Relaxed structures: HfZrO4

In HfZrO4, every O atom was replaced by S or Se. Each began in the structure of HfZrO4, and the atoms and the lattice relaxed within its symmetry.

HfZrS4 (Pc), relaxed in PBE (VASP):
{"group": "Pc", "cell": {"a": 6.091, "b": 6.407, "c": 6.167, "beta": 90.35}, "sites": [["Hf", "2a", 0.2797, 0.3088, 0.7539], ["S", "2a", 0.0857, 0.3699, 0.1328], ["S", "2a", 0.4333, 0.0032, 0.5005], ["S", "2a", 0.562, 0.4982, 0.5026], ["S", "2a", 0.9181, 0.1325, 0.6367], ["Zr", "2a", 0.7213, 0.1911, 0.2475]]}

HfZrSe4 (Pc), relaxed in PBE (VASP):
{"group": "Pc", "cell": {"a": 6.421, "b": 6.723, "c": 6.485, "beta": 90.51}, "sites": [["Hf", "2a", 0.2799, 0.312, 0.7544], ["Se", "2a", 0.0864, 0.3675, 0.1341], ["Se", "2a", 0.4306, 0.006, 0.4993], ["Se", "2a", 0.5645, 0.4989, 0.5032], ["Se", "2a", 0.9178, 0.1343, 0.6368], ["Zr", "2a", 0.7208, 0.1876, 0.2463]]}
